Relaxed structures: Nb2CuCS2

Biaxial strain was applied to Nb2CuCS2 in the (11-20) plane. Positive strain is tensile. Indices refer to the conventional cell of the ordered crystal (P3m1). The atoms and the rest of the lattice relaxed, so that the only stress is the imposed one.

Nb2CuCS2 (P3m1), -0.5% biaxial strain in the (11-20) plane, relaxed in r2SCAN:
{"group": "Cm", "cell": {"a": 5.793, "b": 3.375, "c": 8.959, "beta": 90.0}, "sites": [["C", "2a", 0.1668, 0.5, 0.4525], ["Cu", "2a", 0.4996, 0.5, 0.001], ["Nb", "2a", 0.0004, 0, 0.3309], ["Nb", "2a", 0.3331, 0, 0.5788], ["S", "2a", 0.3344, 0, 0.138], ["S", "2a", 0.499, 0.5, 0.7585]]}

Nb2CuCS2 (P3m1), -0.5% biaxial strain in the (11-20) plane, relaxed in PBEsol:
{"group": "Cm", "cell": {"a": 5.716, "b": 3.331, "c": 8.937, "beta": 90.0}, "sites": [["C", "2a", 0.1668, 0.5, 0.4526], ["Cu", "2a", 0.4996, 0.5, 0.0011], ["Nb", "2a", 0.0004, 0, 0.3294], ["Nb", "2a", 0.3331, 0, 0.5794], ["S", "2a", 0.3346, 0, 0.1375], ["S", "2a", 0.4988, 0.5, 0.7597]]}

Nb2CuCS2 (P3m1), -0.5% biaxial strain in the (11-20) plane, relaxed in r2SCAN+SOC:
{"group": "Cm", "cell": {"a": 5.793, "b": 3.375, "c": 8.958, "beta": 90.0}, "sites": [["C", "2a", 0.1668, 0.5, 0.4525], ["Cu", "2a", 0.4995, 0.5, 0.001], ["Nb", "2a", 0.0004, 0, 0.3309], ["Nb", "2a", 0.3331, 0, 0.5788], ["S", "2a", 0.3344, 0, 0.138], ["S", "2a", 0.499, 0.5, 0.7585]]}

Nb2CuCS2 (P3m1), -1% biaxial strain in the (11-20) plane, relaxed in r2SCAN:
{"group": "Cm", "cell": {"a": 5.764, "b": 3.388, "c": 8.914, "beta": 90.0}, "sites": [["C", "2a", 0.1669, 0.5, 0.4524], ["Cu", "2a", 0.4991, 0.5, 0.0015], ["Nb", "2a", 0.0009, 0, 0.3306], ["Nb", "2a", 0.3329, 0, 0.579], ["S", "2a", 0.3356, 0, 0.1374], ["S", "2a", 0.4979, 0.5, 0.7589]]}

Nb2CuCS2 (P3m1), -1% biaxial strain in the (11-20) plane, relaxed in PBEsol:
{"group": "Cm", "cell": {"a": 5.687, "b": 3.345, "c": 8.892, "beta": 90.0}, "sites": [["C", "2a", 0.1669, 0.5, 0.4525], ["Cu", "2a", 0.4992, 0.5, 0.0016], ["Nb", "2a", 0.0009, 0, 0.3292], ["Nb", "2a", 0.3328, 0, 0.5796], ["S", "2a", 0.336, 0, 0.137], ["S", "2a", 0.4976, 0.5, 0.76]]}

Nb2CuCS2 (P3m1), -1% biaxial strain in the (11-20) plane, relaxed in r2SCAN+SOC:
{"group": "Cm", "cell": {"a": 5.764, "b": 3.389, "c": 8.913, "beta": 90.0}, "sites": [["C", "2a", 0.167, 0.5, 0.4524], ["Cu", "2a", 0.4991, 0.5, 0.0015], ["Nb", "2a", 0.0009, 0, 0.3306], ["Nb", "2a", 0.3329, 0, 0.579], ["S", "2a", 0.3356, 0, 0.1374], ["S", "2a", 0.4979, 0.5, 0.7589]]}

Nb2CuCS2 (P3m1), -1.5% biaxial strain in the (11-20) plane, relaxed in r2SCAN:
{"group": "Cm", "cell": {"a": 5.735, "b": 3.403, "c": 8.869, "beta": 90.0}, "sites": [["C", "2a", 0.1671, 0.5, 0.4524], ["Cu", "2a", 0.4986, 0.5, 0.002], ["Nb", "2a", 0.0013, 0, 0.3303], ["Nb", "2a", 0.3326, 0, 0.5791], ["S", "2a", 0.3369, 0, 0.1368], ["S", "2a", 0.4967, 0.5, 0.7592]]}

Nb2CuCS2 (P3m1), -1.5% biaxial strain in the (11-20) plane, relaxed in PBEsol:
{"group": "Cm", "cell": {"a": 5.659, "b": 3.361, "c": 8.847, "beta": 90.0}, "sites": [["C", "2a", 0.167, 0.5, 0.4525], ["Cu", "2a", 0.4988, 0.5, 0.0021], ["Nb", "2a", 0.0014, 0, 0.3289], ["Nb", "2a", 0.3324, 0, 0.5797], ["S", "2a", 0.3375, 0, 0.1364], ["S", "2a", 0.4962, 0.5, 0.7603]]}

Nb2CuCS2 (P3m1), -1.5% biaxial strain in the (11-20) plane, relaxed in r2SCAN+SOC:
{"group": "Cm", "cell": {"a": 5.735, "b": 3.403, "c": 8.868, "beta": 90.0}, "sites": [["C", "2a", 0.1671, 0.5, 0.4524], ["Cu", "2a", 0.4986, 0.5, 0.002], ["Nb", "2a", 0.0013, 0, 0.3303], ["Nb", "2a", 0.3327, 0, 0.5791], ["S", "2a", 0.3369, 0, 0.1368], ["S", "2a", 0.4967, 0.5, 0.7593]]}

Nb2CuCS2 (P3m1), -1.5% biaxial strain in the (11-20) plane, relaxed in HSE06:
{"group": "Cm", "cell": {"a": 5.695, "b": 3.375, "c": 8.934, "beta": 90.0}, "sites": [["C", "2a", 0.167, 0.5, 0.453], ["Cu", "2a", 0.4988, 0.5, 0.9991], ["Nb", "2a", 0.0012, 0, 0.3315], ["Nb", "2a", 0.3326, 0, 0.5775], ["S", "2a", 0.3369, 0, 0.1428], ["S", "2a", 0.4968, 0.5, 0.7559]]}

Nb2CuCS2 (P3m1), -1.5% biaxial strain in the (11-20) plane, other dimensions held, relaxed in r2SCAN:
{"group": "Cm", "cell": {"a": 5.735, "b": 3.361, "c": 8.869, "beta": 90.0}, "sites": [["C", "2a", 0.1669, 0.5, 0.4525], ["Cu", "2a", 0.4993, 0.5, 0.0015], ["Nb", "2a", 0.0007, 0, 0.3298], ["Nb", "2a", 0.3329, 0, 0.5796], ["S", "2a", 0.3354, 0, 0.1366], ["S", "2a", 0.4981, 0.5, 0.7598]]}

Nb2CuCS2 (P3m1), -1.5% biaxial strain in the (11-20) plane, other dimensions held, relaxed in PBEsol:
{"group": "Cm", "cell": {"a": 5.659, "b": 3.317, "c": 8.847, "beta": 90.0}, "sites": [["C", "2a", 0.1668, 0.5, 0.4526], ["Cu", "2a", 0.4994, 0.5, 0.0016], ["Nb", "2a", 0.0007, 0, 0.3284], ["Nb", "2a", 0.3328, 0, 0.5801], ["S", "2a", 0.3356, 0, 0.1362], ["S", "2a", 0.4979, 0.5, 0.7609]]}

Nb2CuCS2 (P3m1), -1.5% biaxial strain in the (11-20) plane, other dimensions held, relaxed in r2SCAN+SOC:
{"group": "Cm", "cell": {"a": 5.735, "b": 3.362, "c": 8.868, "beta": 90.0}, "sites": [["C", "2a", 0.1669, 0.5, 0.4525], ["Cu", "2a", 0.4993, 0.5, 0.0015], ["Nb", "2a", 0.0007, 0, 0.3298], ["Nb", "2a", 0.3329, 0, 0.5795], ["S", "2a", 0.3354, 0, 0.1365], ["S", "2a", 0.4981, 0.5, 0.7598]]}
